Computed properties of SrCu3Si4O12 (Im-3)

This crystal was modelled from SrCu3Sn4O12 (Im-3) by replacing Sn by Si.

We optimised the atoms and lattice with plane-wave r2SCAN in VASP, keeping the symmetry. We then ran the hybrid HSE06 (VASP) and PBEsol+SOC (VASP) on the result. For comparison we relaxed it with PBEsol (VASP).

Computing times, on virtual CPUs of a shared Intel Xeon server
Method | k-points | One run
r2SCAN (VASP) | 4×4×4 | not given
PBEsol (VASP) | 4×4×4 | not given
PBEsol+SOC (VASP) | 4×4×4 | not given
B3PW91 (VASP) | 2×2×2 | not given
HSE06 (VASP) | 3×3×3 | not given
PBEsol+DMFT (w2dynamics) | 6×6×6 | 9.8 min on 8 CPUs
One run is the wall time to compute the 20-atom cell from scratch, at fixed geometry with those k-points, plus any analysis of its bands, orbitals and charges, which differs between methods. Semilocal runs correct the energies, forces and stresses of HSE06 (VASP) for a coarse k-mesh, and a single run's time leaves them out. DMFT's k-points and times are for primitive cells, which can have fewer atoms, and one run covers its bands and all the iterations of its loop.

The HSE06 k-mesh is coarse, which can put its gap about 0.05 eV off. Bulk SrCu3Si4O12 was computed with parallel spins. At its relaxed geometry under PBEsol, one antiparallel start ends within 15 meV per magnetic atom, so the true order is left open.

data_SrCu3Si4O12
_symmetry_space_group_name_H-M 'Im-3'
_symmetry_Int_Tables_number 204
_cell_length_a 6.995
_cell_length_b 6.995
_cell_length_c 6.995
_cell_angle_alpha 90
_cell_angle_beta 90
_cell_angle_gamma 90
loop_
_atom_site_label
_atom_site_fract_x
_atom_site_fract_y
_atom_site_fract_z
O1 0 0.2974 0.1975
Cu1 0 0 0.5
Sr1 0 0 0
Si1 0.25 0.25 0.25

Cu has 4 O at 1.98 Å; Si has 6 O at 1.82 Å.

Property | r2SCAN | HSE06 | PBEsol | PBEsol+SOC
Band gap (eV) | 1.59 | 4.12 | 0.91 | 0.85
Formation energy (eV/atom) | −2.214 | n/a | −2.083 | n/a
Spin moment per atom (μB) | 0.15 | 0.15 | 0.15 | 0.15
Volume per atom (Å³) | 8.56 | n/a | 8.56 | n/a
Bulk modulus (GPa) | 271 | n/a | 256 | n/a
Harmonic-mean hole mass (m_e) | 4.59 | n/a | n/a | n/a
Shear modulus (GPa) | 180 | n/a | 168 | n/a

In r2SCAN the valence edge is mainly Cu d and O p; the conduction edge is mainly Cu d and O p. VdW-DF2 in the program VASP disagrees on the volume per atom, giving 9.27 Å³. Dynamical mean-field theory (PBEsol+DMFT in w2dynamics; U = 9.4 eV and J = 0.98 eV on Cu d; a static U of 8 eV on O p) describes the paramagnet at 600 K. Such results depend on U and J, and a gap is typically 0.6 eV off. The paramagnet is an insulator, whose states are 59% Cu d just below the gap and 89% just above. It has a gap of about 4.2 eV and unscreened d moments of up to 0.9 μB.

At 0 K, PBEsol finds no imaginary vibration at the zone centre.